Relaxed structures: HgZn3STe3

In HgZn3STe3, every Zn atom was replaced by Mg or Cd. Each began in the structure of HgZn3STe3, and the atoms and the lattice relaxed within its symmetry.

HgZn3STe3 (P3m1), relaxed in PBEsol+U (VASP):
{"group": "P3m1", "cell": {"a": 4.224, "c": 13.956}, "sites": [["Hg", "1c", "2/3", "1/3", 0.5133], ["S", "1a", 0, 0, 0.9417], ["Te", "1a", 0, 0, 0.4212], ["Te", "1c", "2/3", "1/3", 0.17], ["Te", "1c", "2/3", "1/3", 0.7106], ["Zn", "1a", 0, 0, 0.2343], ["Zn", "1a", 0, 0, 0.7769], ["Zn", "1c", "2/3", "1/3", 0.982]]}

HgZn3STe3 (P3m1), relaxed in r2SCAN+rVV10 (our DFT code):
{"group": "P3m1", "cell": {"a": 4.242, "c": 14.062}, "sites": [["Hg", "1c", "2/3", "1/3", 0.513], ["S", "1a", 0, 0, 0.9411], ["Te", "1a", 0, 0, 0.4216], ["Te", "1c", "2/3", "1/3", 0.1706], ["Te", "1c", "2/3", "1/3", 0.7092], ["Zn", "1a", 0, 0, 0.2356], ["Zn", "1a", 0, 0, 0.7757], ["Zn", "1c", "2/3", "1/3", 0.9833]]}

HgZn3STe3 (P3m1), relaxed in MS-B86bl (VASP):
{"group": "P3m1", "cell": {"a": 4.3, "c": 14.109}, "sites": [["Hg", "1c", "2/3", "1/3", 0.511], ["S", "1a", 0, 0, 0.9403], ["Te", "1a", 0, 0, 0.4243], ["Te", "1c", "2/3", "1/3", 0.1725], ["Te", "1c", "2/3", "1/3", 0.7075], ["Zn", "1a", 0, 0, 0.2372], ["Zn", "1a", 0, 0, 0.7736], ["Zn", "1c", "2/3", "1/3", 0.9837]]}

HgZn3STe3 (P3m1), relaxed in HSE12 (VASP):
{"group": "P3m1", "cell": {"a": 4.284, "c": 14.105}, "sites": [["Hg", "1c", "2/3", "1/3", 0.5112], ["S", "1a", 0, 0, 0.9408], ["Te", "1a", 0, 0, 0.4239], ["Te", "1c", "2/3", "1/3", 0.1716], ["Te", "1c", "2/3", "1/3", 0.708], ["Zn", "1a", 0, 0, 0.2364], ["Zn", "1a", 0, 0, 0.7747], ["Zn", "1c", "2/3", "1/3", 0.9835]]}

HgZn3STe3 (P3m1), relaxed in LDA (SIESTA):
{"group": "P3m1", "cell": {"a": 4.225, "c": 13.958}, "sites": [["Hg", "1c", "2/3", "1/3", 0.5124], ["S", "1a", 0, 0, 0.9426], ["Te", "1a", 0, 0, 0.4226], ["Te", "1c", "2/3", "1/3", 0.1699], ["Te", "1c", "2/3", "1/3", 0.7094], ["Zn", "1a", 0, 0, 0.2349], ["Zn", "1a", 0, 0, 0.7775], ["Zn", "1c", "2/3", "1/3", 0.9808]]}

HgMg3STe3 (P3m1), relaxed in r2SCAN (our DFT code):
{"group": "P3m1", "cell": {"a": 4.468, "c": 14.458}, "sites": [["Hg", "1c", "2/3", "1/3", 0.509], ["Mg", "1a", 0, 0, 0.2388], ["Mg", "1a", 0, 0, 0.773], ["Mg", "1c", "2/3", "1/3", 0.9772], ["S", "1a", 0, 0, 0.9414], ["Te", "1a", 0, 0, 0.4338], ["Te", "1c", "2/3", "1/3", 0.1716], ["Te", "1c", "2/3", "1/3", 0.7052]]}

HgMg3STe3 (P3m1), relaxed in PBEsol+U (VASP):
{"group": "P3m1", "cell": {"a": 4.453, "c": 14.326}, "sites": [["Hg", "1c", "2/3", "1/3", 0.5085], ["Mg", "1a", 0, 0, 0.2385], ["Mg", "1a", 0, 0, 0.7736], ["Mg", "1c", "2/3", "1/3", 0.9753], ["S", "1a", 0, 0, 0.943], ["Te", "1a", 0, 0, 0.435], ["Te", "1c", "2/3", "1/3", 0.171], ["Te", "1c", "2/3", "1/3", 0.7052]]}

HgMg3STe3 (P3m1), relaxed in r2SCAN+rVV10 (our DFT code):
{"group": "P3m1", "cell": {"a": 4.446, "c": 14.406}, "sites": [["Hg", "1c", "2/3", "1/3", 0.5091], ["Mg", "1a", 0, 0, 0.2391], ["Mg", "1a", 0, 0, 0.7731], ["Mg", "1c", "2/3", "1/3", 0.977], ["S", "1a", 0, 0, 0.9417], ["Te", "1a", 0, 0, 0.4338], ["Te", "1c", "2/3", "1/3", 0.1714], ["Te", "1c", "2/3", "1/3", 0.7048]]}

HgMg3STe3 (P3m1), relaxed in MS-B86bl (VASP):
{"group": "P3m1", "cell": {"a": 4.501, "c": 14.524}, "sites": [["Hg", "1c", "2/3", "1/3", 0.5078], ["Mg", "1a", 0, 0, 0.2403], ["Mg", "1a", 0, 0, 0.7719], ["Mg", "1c", "2/3", "1/3", 0.9769], ["S", "1a", 0, 0, 0.9407], ["Te", "1a", 0, 0, 0.4367], ["Te", "1c", "2/3", "1/3", 0.1724], ["Te", "1c", "2/3", "1/3", 0.7033]]}

HgMg3STe3 (P3m1), relaxed in HSE12 (VASP):
{"group": "P3m1", "cell": {"a": 4.457, "c": 14.398}, "sites": [["Hg", "1c", "2/3", "1/3", 0.5084], ["Mg", "1a", 0, 0, 0.239], ["Mg", "1a", 0, 0, 0.7731], ["Mg", "1c", "2/3", "1/3", 0.9772], ["S", "1a", 0, 0, 0.9416], ["Te", "1a", 0, 0, 0.4343], ["Te", "1c", "2/3", "1/3", 0.1717], ["Te", "1c", "2/3", "1/3", 0.7048]]}

HgMg3STe3 (P3m1), relaxed in HSE06 (our DFT code):
{"group": "P3m1", "cell": {"a": 4.468, "c": 14.432}, "sites": [["Hg", "1c", "2/3", "1/3", 0.5084], ["Mg", "1a", 0, 0, 0.2389], ["Mg", "1a", 0, 0, 0.773], ["Mg", "1c", "2/3", "1/3", 0.9771], ["S", "1a", 0, 0, 0.9415], ["Te", "1a", 0, 0, 0.4344], ["Te", "1c", "2/3", "1/3", 0.1717], ["Te", "1c", "2/3", "1/3", 0.7049]]}

HgMg3STe3 (P3m1), relaxed in LDA (SIESTA):
{"group": "P3m1", "cell": {"a": 4.441, "c": 14.195}, "sites": [["Hg", "1c", "2/3", "1/3", 0.5076], ["Mg", "1a", 0, 0, 0.2382], ["Mg", "1a", 0, 0, 0.7732], ["Mg", "1c", "2/3", "1/3", 0.9753], ["S", "1a", 0, 0, 0.9438], ["Te", "1a", 0, 0, 0.4354], ["Te", "1c", "2/3", "1/3", 0.1717], ["Te", "1c", "2/3", "1/3", 0.7048]]}

HgCd3STe3 (P3m1), relaxed in PBEsol+U (VASP):
{"group": "P3m1", "cell": {"a": 4.481, "c": 14.652}, "sites": [["Cd", "1a", 0, 0, 0.2439], ["Cd", "1a", 0, 0, 0.7684], ["Cd", "1c", "2/3", "1/3", 0.9815], ["Hg", "1c", "2/3", "1/3", 0.5068], ["S", "1a", 0, 0, 0.9409], ["Te", "1a", 0, 0, 0.4358], ["Te", "1c", "2/3", "1/3", 0.1744], ["Te", "1c", "2/3", "1/3", 0.6982]]}

HgCd3STe3 (P3m1), relaxed in r2SCAN+rVV10 (our DFT code):
{"group": "P3m1", "cell": {"a": 4.494, "c": 14.696}, "sites": [["Cd", "1a", 0, 0, 0.244], ["Cd", "1a", 0, 0, 0.7684], ["Cd", "1c", "2/3", "1/3", 0.9814], ["Hg", "1c", "2/3", "1/3", 0.5069], ["S", "1a", 0, 0, 0.941], ["Te", "1a", 0, 0, 0.4358], ["Te", "1c", "2/3", "1/3", 0.1741], ["Te", "1c", "2/3", "1/3", 0.6983]]}

HgCd3STe3 (P3m1), relaxed in MS-B86bl (VASP):
{"group": "P3m1", "cell": {"a": 4.539, "c": 14.818}, "sites": [["Cd", "1a", 0, 0, 0.2452], ["Cd", "1a", 0, 0, 0.7661], ["Cd", "1c", "2/3", "1/3", 0.9833], ["Hg", "1c", "2/3", "1/3", 0.5057], ["S", "1a", 0, 0, 0.9395], ["Te", "1a", 0, 0, 0.4374], ["Te", "1c", "2/3", "1/3", 0.1761], ["Te", "1c", "2/3", "1/3", 0.6966]]}

HgCd3STe3 (P3m1), relaxed in HSE12 (VASP):
{"group": "P3m1", "cell": {"a": 4.516, "c": 14.75}, "sites": [["Cd", "1a", 0, 0, 0.2445], ["Cd", "1a", 0, 0, 0.7674], ["Cd", "1c", "2/3", "1/3", 0.9824], ["Hg", "1c", "2/3", "1/3", 0.5062], ["S", "1a", 0, 0, 0.94], ["Te", "1a", 0, 0, 0.4368], ["Te", "1c", "2/3", "1/3", 0.1752], ["Te", "1c", "2/3", "1/3", 0.6975]]}

HgCd3STe3 (P3m1), relaxed in LDA (SIESTA):
{"group": "P3m1", "cell": {"a": 4.441, "c": 14.491}, "sites": [["Cd", "1a", 0, 0, 0.2429], ["Cd", "1a", 0, 0, 0.7701], ["Cd", "1c", "2/3", "1/3", 0.9805], ["Hg", "1c", "2/3", "1/3", 0.5066], ["S", "1a", 0, 0, 0.9422], ["Te", "1a", 0, 0, 0.4353], ["Te", "1c", "2/3", "1/3", 0.1738], ["Te", "1c", "2/3", "1/3", 0.6986]]}

HgCd3STe3 (P3m1), held on the lattice of HgZn3STe3, relaxed in r2SCAN (our DFT code):
{"group": "P3m1", "cell": {"a": 4.269, "c": 14.119}, "sites": [["Cd", "1a", 0, 0, 0.2439], ["Cd", "1a", 0, 0, 0.7719], ["Cd", "1c", "2/3", "1/3", 0.9783], ["Hg", "1c", "2/3", "1/3", 0.5089], ["S", "1a", 0, 0, 0.9446], ["Te", "1a", 0, 0, 0.4335], ["Te", "1c", "2/3", "1/3", 0.1705], ["Te", "1c", "2/3", "1/3", 0.6983]]}

HgCd3STe3 (P3m1), held on the lattice of HgZn3STe3, relaxed in PBEsol (our DFT code):
{"group": "P3m1", "cell": {"a": 4.235, "c": 14.006}, "sites": [["Cd", "1a", 0, 0, 0.2435], ["Cd", "1a", 0, 0, 0.7728], ["Cd", "1c", "2/3", "1/3", 0.9772], ["Hg", "1c", "2/3", "1/3", 0.5092], ["S", "1a", 0, 0, 0.9456], ["Te", "1a", 0, 0, 0.4331], ["Te", "1c", "2/3", "1/3", 0.1699], ["Te", "1c", "2/3", "1/3", 0.6987]]}

HgCd3STe3 (P3m1), held on the lattice of HgZn3STe3, relaxed in PBEsol+U (VASP):
{"group": "P3m1", "cell": {"a": 4.224, "c": 13.957}, "sites": [["Cd", "1a", 0, 0, 0.2433], ["Cd", "1a", 0, 0, 0.7731], ["Cd", "1c", "2/3", "1/3", 0.9767], ["Hg", "1c", "2/3", "1/3", 0.5092], ["S", "1a", 0, 0, 0.9464], ["Te", "1a", 0, 0, 0.4329], ["Te", "1c", "2/3", "1/3", 0.1696], ["Te", "1c", "2/3", "1/3", 0.6988]]}

HgCd3STe3 (P3m1), held on the lattice of HgZn3STe3, relaxed in r2SCAN+rVV10 (our DFT code):
{"group": "P3m1", "cell": {"a": 4.242, "c": 14.06}, "sites": [["Cd", "1a", 0, 0, 0.244], ["Cd", "1a", 0, 0, 0.7725], ["Cd", "1c", "2/3", "1/3", 0.9777], ["Hg", "1c", "2/3", "1/3", 0.5093], ["S", "1a", 0, 0, 0.9452], ["Te", "1a", 0, 0, 0.4332], ["Te", "1c", "2/3", "1/3", 0.1699], ["Te", "1c", "2/3", "1/3", 0.6983]]}

HgCd3STe3 (P3m1), held on the lattice of HgZn3STe3, relaxed in MS-B86bl (VASP):
{"group": "P3m1", "cell": {"a": 4.3, "c": 14.105}, "sites": [["Cd", "1a", 0, 0, 0.2447], ["Cd", "1a", 0, 0, 0.7692], ["Cd", "1c", "2/3", "1/3", 0.9799], ["Hg", "1c", "2/3", "1/3", 0.5072], ["S", "1a", 0, 0, 0.9437], ["Te", "1a", 0, 0, 0.4352], ["Te", "1c", "2/3", "1/3", 0.1728], ["Te", "1c", "2/3", "1/3", 0.6973]]}

HgCd3STe3 (P3m1), held on the lattice of HgZn3STe3, relaxed in HSE12 (VASP):
{"group": "P3m1", "cell": {"a": 4.284, "c": 14.102}, "sites": [["Cd", "1a", 0, 0, 0.2442], ["Cd", "1a", 0, 0, 0.7706], ["Cd", "1c", "2/3", "1/3", 0.9792], ["Hg", "1c", "2/3", "1/3", 0.5078], ["S", "1a", 0, 0, 0.9439], ["Te", "1a", 0, 0, 0.4346], ["Te", "1c", "2/3", "1/3", 0.1718], ["Te", "1c", "2/3", "1/3", 0.6978]]}

HgCd3STe3 (P3m1), held on the lattice of HgZn3STe3, relaxed in HSE06 (our DFT code):
{"group": "P3m1", "cell": {"a": 4.292, "c": 14.133}, "sites": [["Cd", "1a", 0, 0, 0.2441], ["Cd", "1a", 0, 0, 0.7709], ["Cd", "1c", "2/3", "1/3", 0.979], ["Hg", "1c", "2/3", "1/3", 0.508], ["S", "1a", 0, 0, 0.944], ["Te", "1a", 0, 0, 0.4344], ["Te", "1c", "2/3", "1/3", 0.1716], ["Te", "1c", "2/3", "1/3", 0.698]]}

HgCd3STe3 (P3m1), held on the lattice of HgZn3STe3, relaxed in LDA (SIESTA):
{"group": "P3m1", "cell": {"a": 4.224, "c": 13.96}, "sites": [["Cd", "1a", 0, 0, 0.242], ["Cd", "1a", 0, 0, 0.7748], ["Cd", "1c", "2/3", "1/3", 0.9761], ["Hg", "1c", "2/3", "1/3", 0.5092], ["S", "1a", 0, 0, 0.9471], ["Te", "1a", 0, 0, 0.4321], ["Te", "1c", "2/3", "1/3", 0.169], ["Te", "1c", "2/3", "1/3", 0.6997]]}
